Relaxed structures: Na2Mn2AsSb

In Na2Mn2AsSb, one Sb atom in 4 was replaced by Ge or Sn. All runs used one cell of 24 atoms, in which the atoms and the lattice relaxed.

Ge substituting for Sb in Na2Mn2AsSb (P4mm), 1 in 4, spin-polarized, not the ground state, relaxed in PBEsol (VASP):
{"group": "I4mm", "cell": {"a": 7.819, "c": 14.977}, "sites": [["As", "8c", 0.2473, 0.2473, 0.0994], ["Ge", "2a", 0, 0, 0.4177], ["Mn", "8d", 0, 0.2498, 0.0043], ["Mn", "8d", 0, 0.255, 0.5074], ["Na", "2a", 0, 0, 0.1708], ["Na", "2a", 0, 0, 0.6731], ["Na", "4b", 0, 0.5, 0.1728], ["Na", "8c", 0.2375, 0.2375, 0.3184], ["Sb", "2a", 0, 0, 0.8908], ["Sb", "4b", 0, 0.5, 0.3919]]}

Sn substituting for Sb in Na2Mn2AsSb (P4mm), 1 in 4, spin-polarized, not the ground state, relaxed in PBEsol (VASP):
{"group": "I4mm", "cell": {"a": 7.871, "c": 15.062}, "sites": [["As", "8c", 0.2477, 0.2477, 0.1001], ["Mn", "8d", 0, 0.2542, 0.0068], ["Mn", "8d", 0, 0.2615, 0.5095], ["Na", "2a", 0, 0, 0.1725], ["Na", "2a", 0, 0, 0.6704], ["Na", "4b", 0, 0.5, 0.1739], ["Na", "8c", 0.2482, 0.2482, 0.3148], ["Sb", "2a", 0, 0, 0.8977], ["Sb", "4b", 0, 0.5, 0.3918], ["Sn", "2a", 0, 0, 0.4031]]}
